Relaxed structures: PdAl

In PdAl, a fraction x of the Pd atoms was replaced by Ru. Every composition used one cell of 8 atoms with 4 of these sites, and the atoms and the lattice relaxed.

PdAl (Pm-3m), relaxed in vdW-DF3-opt2 (Quantum ESPRESSO):
{"group": "Pm-3m", "cell": {"a": 3.06}, "sites": [["Al", "1b", 0.5, 0.5, 0.5], ["Pd", "1a", 0, 0, 0]]}

RuPd3Al4 (Im-3m), relaxed in PBEsol (VASP):
{"group": "Im-3m", "cell": {"a": 6.041}, "sites": [["Al", "8c", 0.25, 0.25, 0.25], ["Pd", "6b", 0, 0, 0.5], ["Ru", "2a", 0, 0, 0]]}

RuPdAl2 (P4/mmm), relaxed in r2SCAN (VASP):
{"group": "P4/mmm", "cell": {"a": 4.198, "c": 3.074}, "sites": [["Al", "2e", 0, 0.5, 0.5], ["Pd", "1c", 0.5, 0.5, 0], ["Ru", "1a", 0, 0, 0]]}

RuPdAl2 (P4/mmm), relaxed in PBEsol (VASP):
{"group": "P4/mmm", "cell": {"a": 4.188, "c": 3.067}, "sites": [["Al", "2e", 0, 0.5, 0.5], ["Pd", "1c", 0.5, 0.5, 0], ["Ru", "1a", 0, 0, 0]]}

RuPdAl2 (P4/mmm), relaxed in vdW-DF3-opt2 (Quantum ESPRESSO):
{"group": "P4/mmm", "cell": {"a": 4.21, "c": 3.08}, "sites": [["Al", "2e", 0, 0.5, 0.5], ["Pd", "1c", 0.5, 0.5, 0], ["Ru", "1a", 0, 0, 0]]}

RuPdAl2 (P4/mmm), relaxed in LDA (Quantum ESPRESSO):
{"group": "P4/mmm", "cell": {"a": 4.156, "c": 3.044}, "sites": [["Al", "2e", 0, 0.5, 0.5], ["Pd", "1c", 0.5, 0.5, 0], ["Ru", "1a", 0, 0, 0]]}

Ru3PdAl4 (Im-3m), relaxed in PBEsol (VASP):
{"group": "Im-3m", "cell": {"a": 5.969}, "sites": [["Al", "8c", 0.25, 0.25, 0.25], ["Pd", "2a", 0, 0, 0], ["Ru", "6b", 0, 0, 0.5]]}
